Relaxed structures: CdSnAs2

In CdSnAs2, every Sn atom was replaced by Si or Pb. Each began in the structure of CdSnAs2, and the atoms and the lattice relaxed within its symmetry.

CdSnAs2 (P-4m2), relaxed in vdW-DF2 (VASP):
{"group": "P-4m2", "cell": {"a": 4.484, "c": 6.439}, "sites": [["As", "2g", 0, 0.5, 0.2468], ["Cd", "1a", 0, 0, 0], ["Sn", "1c", 0.5, 0.5, 0.5]]}

CdSiAs2 (P-4m2), relaxed in PBEsol (VASP):
{"group": "P-4m2", "cell": {"a": 3.962, "c": 6.086}, "sites": [["As", "2g", 0, 0.5, 0.275], ["Cd", "1a", 0, 0, 0], ["Si", "1c", 0.5, 0.5, 0.5]]}

CdSiAs2 (P-4m2), relaxed in vdW-DF2 (VASP):
{"group": "P-4m2", "cell": {"a": 4.136, "c": 6.386}, "sites": [["As", "2g", 0, 0.5, 0.2766], ["Cd", "1a", 0, 0, 0], ["Si", "1c", 0.5, 0.5, 0.5]]}

CdPbAs2 (P-4m2), relaxed in r2SCAN (VASP):
{"group": "P-4m2", "cell": {"a": 4.403, "c": 6.189}, "sites": [["As", "2g", 0, 0.5, 0.2366], ["Cd", "1a", 0, 0, 0], ["Pb", "1c", 0.5, 0.5, 0.5]]}

CdPbAs2 (P-4m2), relaxed in PBEsol (VASP):
{"group": "P-4m2", "cell": {"a": 4.389, "c": 6.127}, "sites": [["As", "2g", 0, 0.5, 0.234], ["Cd", "1a", 0, 0, 0], ["Pb", "1c", 0.5, 0.5, 0.5]]}

CdPbAs2 (P-4m2), relaxed in vdW-DF2 (VASP):
{"group": "P-4m2", "cell": {"a": 4.614, "c": 6.462}, "sites": [["As", "2g", 0, 0.5, 0.2347], ["Cd", "1a", 0, 0, 0], ["Pb", "1c", 0.5, 0.5, 0.5]]}

CdPbAs2 (P-4m2), held on the lattice of CdSnAs2, relaxed in r2SCAN (VASP):
{"group": "P-4m2", "cell": {"a": 4.278, "c": 6.199}, "sites": [["As", "2g", 0, 0.5, 0.2375], ["Cd", "1a", 0, 0, 0], ["Pb", "1c", 0.5, 0.5, 0.5]]}

CdPbAs2 (P-4m2), held on the lattice of CdSnAs2, relaxed in PBEsol (VASP):
{"group": "P-4m2", "cell": {"a": 4.274, "c": 6.136}, "sites": [["As", "2g", 0, 0.5, 0.2349], ["Cd", "1a", 0, 0, 0], ["Pb", "1c", 0.5, 0.5, 0.5]]}

CdPbAs2 (P-4m2), held on the lattice of CdSnAs2, relaxed in vdW-DF2 (VASP):
{"group": "P-4m2", "cell": {"a": 4.486, "c": 6.439}, "sites": [["As", "2g", 0, 0.5, 0.2352], ["Cd", "1a", 0, 0, 0], ["Pb", "1c", 0.5, 0.5, 0.5]]}
